Relaxed structures: Hf3VS2Se6

In Hf3VS2Se6, every Hf atom was replaced by Zr, Mo or Sn. Each began in the structure of Hf3VS2Se6, and the atoms and the lattice relaxed within its symmetry.

Hf3VS2Se6 (P3m1), spin-polarized, unstable to distortion according to a learned potential, relaxed in rev-vdW-DF2 (VASP):
{"group": "P3m1", "cell": {"a": 3.634, "c": 24.021}, "sites": [["Hf", "1a", 0, 0, 0.246], ["Hf", "1a", 0, 0, 0.507], ["Hf", "1a", 0, 0, 0.9958], ["S", "1c", "2/3", "1/3", 0.1869], ["S", "1c", "2/3", "1/3", 0.6939], ["Se", "1b", "1/3", "2/3", 0.0637], ["Se", "1b", "1/3", "2/3", 0.3146], ["Se", "1b", "1/3", "2/3", 0.5746], ["Se", "1b", "1/3", "2/3", 0.8065], ["Se", "1c", "2/3", "1/3", 0.4392], ["Se", "1c", "2/3", "1/3", 0.9282], ["V", "1a", 0, 0, 0.7435]]}

Sn3VS2Se6 (P3m1), spin-polarized, unstable to distortion according to a learned potential, relaxed in rev-vdW-DF2 (VASP):
{"group": "P3m1", "cell": {"a": 3.747, "c": 23.617}, "sites": [["S", "1c", "2/3", "1/3", 0.1828], ["S", "1c", "2/3", "1/3", 0.6994], ["Se", "1b", "1/3", "2/3", 0.06], ["Se", "1b", "1/3", "2/3", 0.3143], ["Se", "1b", "1/3", "2/3", 0.5802], ["Se", "1b", "1/3", "2/3", 0.8076], ["Se", "1c", "2/3", "1/3", 0.4415], ["Se", "1c", "2/3", "1/3", 0.9211], ["Sn", "1a", 0, 0, 0.2453], ["Sn", "1a", 0, 0, 0.511], ["Sn", "1a", 0, 0, 0.9907], ["V", "1a", 0, 0, 0.7462]]}

Mo3VS2Se6 (P3m1), held on the lattice of Hf3VS2Se6, spin-polarized, relaxed in rev-vdW-DF2 (VASP):
{"group": "P3m1", "cell": {"a": 3.634, "c": 24.018}, "sites": [["Mo", "1a", 0, 0, 0.2439], ["Mo", "1a", 0, 0, 0.504], ["Mo", "1a", 0, 0, 0.9989], ["S", "1c", "2/3", "1/3", 0.1889], ["S", "1c", "2/3", "1/3", 0.695], ["Se", "1b", "1/3", "2/3", 0.0637], ["Se", "1b", "1/3", "2/3", 0.3098], ["Se", "1b", "1/3", "2/3", 0.5686], ["Se", "1b", "1/3", "2/3", 0.8084], ["Se", "1c", "2/3", "1/3", 0.4394], ["Se", "1c", "2/3", "1/3", 0.9344], ["V", "1a", 0, 0, 0.745]]}
